LiFeSe2 (I41/amd)

LiFeSe2 was modelled from LiFeO2 (I41/amd) by replacing O by Se.

PBEsol: plane-wave DFT (VASP), gave the structure
r2SCAN: meta-GGA DFT (VASP), at the PBEsol geometry

Computing times, on virtual CPUs of a shared Intel Xeon server
Method | k-points | One run
PBEsol (VASP) | 10×10×10 | 3.3 min on 4 CPUs
r2SCAN (VASP) | 10×10×10 | 17 min on 8 CPUs
One run is the wall time to compute the 8-atom cell from scratch, at fixed geometry with those k-points, plus any analysis of its bands, orbitals and charges, which differs between methods.

A machine-learned potential finds that this structure, once disturbed, distorts and gains at least 28 meV per atom. The density of states is a broadened average over interpolated bands, and can be 20% or more from the value at the Fermi level itself. Bulk LiFeSe2 was computed with parallel spins. At its relaxed geometry under PBEsol, the lower of two antiparallel starts ends within 15 meV per magnetic atom, so the true order is left open.

Method | Formation energy (eV/atom) | Spin moment per atom (μB) | Volume per atom (Å³) | Density of states at E_F (states/eV per atom)
PBEsol | −0.495 | 0.64 | 16.87 | 0.97
r2SCAN | n/a | 0.77 | n/a | 0.39

It has no band gap in PBEsol, and the states at the Fermi level are mainly Fe d.

The crystal is tetragonal (I41/amd). Its primitive cell in POSCAR format:
LiFeSe2
1.0
-2.5235 2.5235 5.2997
2.5235 -2.5235 5.2997
2.5235 2.5235 -5.2997
Li Se Fe
2 4 2
Direct
0.5 0.5 0
0.25 0.75 0.5
0.776 0.776 0
0.526 0.026 0.5
0.974 0.474 0.5
0.224 0.224 0
0.75 0.25 0.5
0 0 0